Relaxed structures: CoCuSnBi

Films of CoCuSnBi with (11-20) faces were cut to different thicknesses. Each has the bulk's composition, and bare surfaces. The in-plane lattice was held at the bulk's, and all atoms relaxed.

CoCuSnBi (P3m1), relaxed in r2SCAN+rVV10:
{"group": "P3m1", "cell": {"a": 4.066, "c": 5.142}, "sites": [["Bi", "1c", "2/3", "1/3", 0.7714], ["Co", "1a", 0, 0, 0.0097], ["Cu", "1a", 0, 0, 0.4937], ["Sn", "1b", "1/3", "2/3", 0.2252]]}

The (11-20) surface of CoCuSnBi (P3m1), 4.1 Å film, relaxed in r2SCAN:
8
Lattice="5.1668 0 0 0 7.0765 0 0 0 15.0309" pbc="T T F"
Bi 1.139 5.307 6.109
Sn 4.022 1.769 6.164
Cu 2.605 0 7.515
Co 5.15 0 7.515
Cu 2.605 3.538 7.515
Co 5.15 3.538 7.515
Bi 1.139 1.769 8.922
Sn 4.022 5.307 8.867

The (11-20) surface of CoCuSnBi (P3m1), 4.1 Å film, relaxed in PBEsol:
8
Lattice="5.1235 0 0 0 7.0353 0 0 0 15.0309" pbc="T T F"
Bi 1.135 5.276 6.108
Sn 3.986 1.759 6.164
Cu 2.581 0 7.515
Co 5.107 0 7.515
Cu 2.581 3.518 7.515
Co 5.107 3.518 7.515
Bi 1.135 1.759 8.922
Sn 3.986 5.277 8.866

The (11-20) surface of CoCuSnBi (P3m1), 4.1 Å film, relaxed in r2SCAN+rVV10:
8
Lattice="5.1421 0 0 0 7.0424 0 0 0 15.0309" pbc="T T F"
Bi 1.135 5.282 6.103
Sn 4.003 1.761 6.158
Cu 2.592 0 7.515
Co 5.126 0 7.515
Cu 2.592 3.521 7.515
Co 5.126 3.521 7.515
Bi 1.135 1.761 8.928
Sn 4.003 5.282 8.873

The (11-20) surface of CoCuSnBi (P3m1), 6.1 Å film, relaxed in r2SCAN:
12
Lattice="5.1668 0 0 0 7.0765 0 0 0 17.0617" pbc="T T F"
Bi 1.164 5.851 6.344
Cu 2.643 3.59 6.626
Sn 3.939 1.262 6.67
Co 5.15 3.553 6.655
Bi 1.195 2.292 8.531
Sn 4.076 4.771 8.531
Cu 2.543 6.924 8.531
Co 5.145 7.036 8.531
Sn 3.939 1.262 10.392
Cu 2.643 3.59 10.435
Co 5.15 3.553 10.407
Bi 1.164 5.851 10.718

The (11-20) surface of CoCuSnBi (P3m1), 6.1 Å film, relaxed in PBEsol:
12
Lattice="5.1235 0 0 0 7.0353 0 0 0 17.0617" pbc="T T F"
Bi 1.157 5.833 6.37
Cu 2.611 3.565 6.6
Sn 3.909 1.257 6.669
Co 5.11 3.531 6.654
Bi 1.204 2.28 8.531
Sn 4.011 4.724 8.531
Cu 2.533 6.89 8.531
Co 5.104 6.985 8.531
Sn 3.909 1.257 10.393
Co 5.11 3.531 10.408
Cu 2.611 3.565 10.462
Bi 1.157 5.833 10.691

The (11-20) surface of CoCuSnBi (P3m1), 6.1 Å film, relaxed in r2SCAN+rVV10:
12
Lattice="5.1421 0 0 0 7.0424 0 0 0 17.0617" pbc="T T F"
Bi 1.162 5.836 6.346
Cu 2.628 3.571 6.623
Sn 3.919 1.246 6.663
Co 5.126 3.535 6.65
Bi 1.191 2.285 8.531
Sn 4.051 4.741 8.531
Cu 2.532 6.892 8.531
Co 5.122 7.002 8.531
Sn 3.919 1.246 10.399
Co 5.126 3.535 10.412
Cu 2.628 3.571 10.438
Bi 1.162 5.836 10.716

The (11-20) surface of CoCuSnBi (P3m1), 8.1 Å film, relaxed in r2SCAN:
16
Lattice="5.1668 0 0 0 7.0765 0 0 0 19.0926" pbc="T T F"
Bi 1.158 5.848 6.325
Sn 3.974 1.306 6.582
Cu 2.634 3.609 6.634
Co 5.125 3.584 6.678
Cu 2.589 6.982 8.416
Co 5.134 7.027 8.433
Bi 1.193 2.328 8.538
Sn 4.028 4.698 8.613
Sn 4.028 1.159 10.48
Bi 1.193 5.866 10.554
Cu 2.589 3.444 10.677
Co 5.134 3.489 10.66
Co 5.125 0.046 12.415
Cu 2.634 0.071 12.459
Sn 3.974 4.844 12.51
Bi 1.158 2.31 12.768

The (11-20) surface of CoCuSnBi (P3m1), 8.1 Å film, relaxed in PBEsol:
16
Lattice="5.1235 0 0 0 7.0353 0 0 0 19.0926" pbc="T T F"
Bi 1.151 5.824 6.348
Sn 3.934 1.295 6.594
Cu 2.602 3.583 6.621
Co 5.084 3.558 6.681
Cu 2.573 6.946 8.427
Co 5.099 6.986 8.439
Bi 1.198 2.319 8.55
Sn 3.976 4.664 8.614
Sn 3.976 1.146 10.478
Bi 1.198 5.837 10.542
Cu 2.573 3.428 10.665
Co 5.099 3.469 10.654
Co 5.084 0.041 12.411
Cu 2.602 0.065 12.472
Sn 3.934 4.813 12.498
Bi 1.151 2.307 12.745

The (11-20) surface of CoCuSnBi (P3m1), 8.1 Å film, relaxed in r2SCAN+rVV10:
16
Lattice="5.1421 0 0 0 7.0424 0 0 0 19.0926" pbc="T T F"
Bi 1.161 5.833 6.334
Sn 3.952 1.288 6.582
Cu 2.616 3.585 6.633
Co 5.101 3.564 6.675
Cu 2.579 6.955 8.43
Co 5.112 6.994 8.445
Bi 1.189 2.319 8.542
Sn 4.001 4.673 8.61
Sn 4.001 1.152 10.483
Co 5.112 3.473 10.648
Bi 1.189 5.84 10.55
Cu 2.579 3.434 10.663
Co 5.101 0.043 12.418
Cu 2.616 0.064 12.46
Sn 3.952 4.809 12.511
Bi 1.161 2.312 12.758
